Relaxed structures: Cs4NBr

In Cs4NBr, a fraction x of the Br atoms was replaced by Cl. Every composition used one cell of 12 atoms with 2 of these sites, and the atoms and the lattice relaxed.

Cs4NBr (P-43m), relaxed in r2SCAN (VASP):
{"group": "P-43m", "cell": {"a": 7.461}, "sites": [["Br", "1b", 0.5, 0.5, 0.5], ["Cs", "4e", 0.2163, 0.2163, 0.7837], ["N", "1a", 0, 0, 0]]}

Cs8N2BrCl (F-43m), unstable to distortion according to a learned potential, relaxed in r2SCAN (VASP):
{"group": "F-43m", "cell": {"a": 14.745}, "sites": [["Br", "4c", 0.25, 0.25, 0.25], ["Cl", "4d", 0.25, 0.25, 0.75], ["Cs", "16e", 0.109, 0.109, 0.109], ["Cs", "16e", 0.1106, 0.1106, 0.6106], ["N", "4a", 0, 0, 0], ["N", "4b", 0, 0, 0.5]]}

Cs4NCl (P-43m), relaxed in PBEsol (VASP):
{"group": "P-43m", "cell": {"a": 7.174}, "sites": [["Cl", "1b", 0.5, 0.5, 0.5], ["Cs", "4e", 0.2227, 0.2227, 0.7773], ["N", "1a", 0, 0, 0]]}

Cs4NCl (P-43m), relaxed in r2SCAN (VASP):
{"group": "P-43m", "cell": {"a": 7.278}, "sites": [["Cl", "1b", 0.5, 0.5, 0.5], ["Cs", "4e", 0.2231, 0.2231, 0.7769], ["N", "1a", 0, 0, 0]]}
